Relaxed structures: Si6Ge5Sn

The amount of Ga in Si6Ge5Sn was varied, by putting it in place of one Si atom (site 4 of 6) in cells of 36 and 12 atoms. In each cell the atoms and the lattice relaxed.

Si6Ge5Sn (P3m1), relaxed in PBEsol (VASP):
{"group": "P3m1", "cell": {"a": 3.964, "c": 19.496}, "sites": [["Ge", "1b", "1/3", "2/3", 0.076], ["Ge", "1b", "1/3", "2/3", 0.4666], ["Ge", "1b", "1/3", "2/3", 0.9497], ["Ge", "1c", "2/3", "1/3", 0.305], ["Ge", "1c", "2/3", "1/3", 0.7871], ["Si", "1a", 0, 0, 0.116], ["Si", "1a", 0, 0, 0.6269], ["Si", "1a", 0, 0, 0.7474], ["Si", "1b", "1/3", "2/3", 0.5901], ["Si", "1c", "2/3", "1/3", 0.4268], ["Si", "1c", "2/3", "1/3", 0.9101], ["Sn", "1a", 0, 0, 0.2483]]}

Si6Ge5Sn (P3m1), relaxed in LAK (VASP):
{"group": "P3m1", "cell": {"a": 4.022, "c": 19.777}, "sites": [["Ge", "1b", "1/3", "2/3", 0.0767], ["Ge", "1b", "1/3", "2/3", 0.4664], ["Ge", "1b", "1/3", "2/3", 0.9497], ["Ge", "1c", "2/3", "1/3", 0.3047], ["Ge", "1c", "2/3", "1/3", 0.7867], ["Si", "1a", 0, 0, 0.1169], ["Si", "1a", 0, 0, 0.6271], ["Si", "1a", 0, 0, 0.7464], ["Si", "1b", "1/3", "2/3", 0.5898], ["Si", "1c", "2/3", "1/3", 0.4263], ["Si", "1c", "2/3", "1/3", 0.9097], ["Sn", "1a", 0, 0, 0.2498]]}

Ga substituting for Si (site 4 of 6) in Si6Ge5Sn (P3m1), 5.56% Ga, relaxed in PBE (GPAW):
{"group": "P31m", "cell": {"a": 6.962, "c": 19.775}, "sites": [["Ga", "1a", 0, 0, 0.5929], ["Ge", "1a", 0, 0, 0.0759], ["Ge", "1a", 0, 0, 0.4664], ["Ge", "1a", 0, 0, 0.9495], ["Ge", "2b", "1/3", "2/3", 0.0758], ["Ge", "2b", "1/3", "2/3", 0.4679], ["Ge", "2b", "1/3", "2/3", 0.949], ["Ge", "3c", 0, 0.3321, 0.7865], ["Ge", "3c", 0, 0.3351, 0.3052], ["Si", "2b", "1/3", "2/3", 0.5924], ["Si", "3c", 0, 0.3324, 0.4272], ["Si", "3c", 0, 0.3325, 0.9096], ["Si", "3c", 0, 0.6591, 0.6265], ["Si", "3c", 0, 0.6643, 0.7464], ["Si", "3c", 0, 0.6669, 0.1158], ["Sn", "3c", 0, 0.668, 0.2478]]}

Ga substituting for Si (site 4 of 6) in Si6Ge5Sn (P3m1), 5.56% Ga, relaxed in PBEsol (VASP):
{"group": "P31m", "cell": {"a": 6.874, "c": 19.519}, "sites": [["Ga", "1a", 0, 0, 0.5926], ["Ge", "1a", 0, 0, 0.0757], ["Ge", "1a", 0, 0, 0.4668], ["Ge", "1a", 0, 0, 0.9496], ["Ge", "2b", "1/3", "2/3", 0.0756], ["Ge", "2b", "1/3", "2/3", 0.4678], ["Ge", "2b", "1/3", "2/3", 0.9491], ["Ge", "3c", 0, 0.3322, 0.7866], ["Ge", "3c", 0, 0.335, 0.3054], ["Si", "2b", "1/3", "2/3", 0.5921], ["Si", "3c", 0, 0.3323, 0.4274], ["Si", "3c", 0, 0.3326, 0.9098], ["Si", "3c", 0, 0.6618, 0.6261], ["Si", "3c", 0, 0.6646, 0.7468], ["Si", "3c", 0, 0.6669, 0.1154], ["Sn", "3c", 0, 0.668, 0.2477]]}

Ga substituting for Si (site 4 of 6) in Si6Ge5Sn (P3m1), 5.56% Ga, relaxed in LAK (VASP):
{"group": "P31m", "cell": {"a": 6.968, "c": 19.846}, "sites": [["Ga", "1a", 0, 0, 0.5925], ["Ge", "1a", 0, 0, 0.0757], ["Ge", "1a", 0, 0, 0.4664], ["Ge", "1a", 0, 0, 0.9491], ["Ge", "2b", "1/3", "2/3", 0.0755], ["Ge", "2b", "1/3", "2/3", 0.4681], ["Ge", "2b", "1/3", "2/3", 0.9487], ["Ge", "3c", 0, 0.3322, 0.7865], ["Ge", "3c", 0, 0.3349, 0.3056], ["Si", "2b", "1/3", "2/3", 0.5923], ["Si", "3c", 0, 0.3324, 0.4273], ["Si", "3c", 0, 0.3326, 0.9092], ["Si", "3c", 0, 0.6589, 0.6273], ["Si", "3c", 0, 0.6643, 0.7462], ["Si", "3c", 0, 0.6669, 0.1154], ["Sn", "3c", 0, 0.6677, 0.248]]}

Ga substituting for Si (site 4 of 6) in Si6Ge5Sn (P3m1), 16.7% Ga, relaxed in PBE (GPAW):
12
Lattice="2.0083 3.4784 0 -4.0165 0 0 0 0 20.0881" pbc="T T T"
Ge -2.008 1.159 1.502
Si 0 0 2.299
Sn 0 0 4.91
Ge 0 2.319 6.11
Si 0 2.319 8.523
Ge -2.008 1.159 9.344
Ga -2.008 1.159 11.863
Si 0 0 12.706
Si 0 0 15.046
Ge 0 2.319 15.864
Si 0 2.319 18.297
Ge -2.008 1.159 19.086

Ga substituting for Si (site 4 of 6) in Si6Ge5Sn (P3m1), 16.7% Ga, relaxed in PBEsol (VASP):
12
Lattice="1.9805 3.4303 0 -3.961 0 0 0 0 19.7895" pbc="T T T"
Ge -1.98 1.143 1.477
Si 0 0 2.262
Sn 0 0 4.843
Ge 0 2.287 6.031
Si 0 2.287 8.413
Ge -1.98 1.143 9.218
Ga -1.98 1.143 11.687
Si 0 0 12.489
Si 0 0 14.817
Ge 0 2.287 15.622
Si 0 2.287 18.023
Ge -1.98 1.143 18.801

Ga substituting for Si (site 4 of 6) in Si6Ge5Sn (P3m1), 16.7% Ga, relaxed in LAK (VASP):
12
Lattice="2.0133 3.4871 0 -4.0266 0 0 0 0 20.1184" pbc="T T T"
Ge -2.013 1.162 1.509
Si 0 0 2.302
Sn 0 0 4.931
Ge 0 2.325 6.117
Si 0 2.325 8.528
Ge -2.013 1.162 9.346
Ga -2.013 1.162 11.872
Si 0 0 12.735
Si 0 0 15.071
Ge 0 2.325 15.889
Si 0 2.325 18.326
Ge -2.013 1.162 19.113
